Relaxed structures: HfPdSi

Films of HfPdSi with (010) faces were cut to different thicknesses. Each has the bulk's composition, and bare surfaces. The in-plane lattice was held at the bulk's, and all atoms relaxed.

The (010) surface of HfPdSi (Pnma), 3.9 Å film, relaxed in PBEsol (VASP):
12
Lattice="7.517 0 0 0 6.5188 0 0 0 14.9265" pbc="T T F"
Pd 3.401 1.162 6.207
Pd 0.358 4.421 6.207
Si 0.275 1.833 6.338
Si 3.483 5.092 6.338
Hf 5.853 0 7.059
Hf 5.423 3.259 7.059
Hf 1.664 0 7.867
Hf 2.094 3.26 7.867
Si 4.034 1.426 8.589
Si 7.242 4.686 8.589
Pd 7.159 2.097 8.719
Pd 4.116 5.357 8.719

The (010) surface of HfPdSi (Pnma), 5.8 Å film, relaxed in PBEsol (VASP):
18
Lattice="7.517 0 0 0 6.5188 0 0 0 16.8529" pbc="T T F"
Si 0.977 1.726 6.408
Si 2.781 4.986 6.408
Hf 6.296 0.201 6.648
Pd 3.34 0.919 6.556
Hf 4.98 3.461 6.648
Pd 0.419 4.178 6.556
Si 4.654 1.494 8.426
Pd 7.028 2.263 8.426
Hf 2.367 3.125 8.426
Si 6.621 4.754 8.426
Pd 4.247 5.522 8.426
Hf 1.391 6.385 8.426
Hf 6.296 0.201 10.205
Hf 4.98 3.461 10.205
Pd 3.34 0.919 10.297
Pd 0.419 4.178 10.297
Si 0.977 1.726 10.445
Si 2.781 4.986 10.445

The (010) surface of HfPdSi (Pnma), 7.7 Å film, relaxed in PBEsol (VASP):
24
Lattice="7.517 0 0 0 6.5188 0 0 0 18.7794" pbc="T T F"
Si 0.964 1.709 6.375
Si 2.795 4.968 6.375
Pd 3.33 0.903 6.578
Pd 0.429 4.162 6.578
Hf 6.282 0.234 6.672
Hf 4.994 3.493 6.672
Si 4.67 1.535 8.449
Hf 2.399 3.101 8.354
Si 6.606 4.794 8.449
Hf 1.359 6.36 8.354
Pd 7.028 2.274 8.464
Pd 4.247 5.533 8.464
Pd 3.27 0.985 10.315
Si 0.911 1.725 10.33
Pd 0.489 4.245 10.315
Si 2.847 4.984 10.33
Hf 6.158 0.159 10.425
Hf 5.118 3.418 10.425
Hf 2.523 3.026 12.107
Hf 1.235 6.285 12.107
Pd 7.088 2.357 12.201
Pd 4.187 5.616 12.201
Si 4.722 1.551 12.405
Si 6.553 4.81 12.405
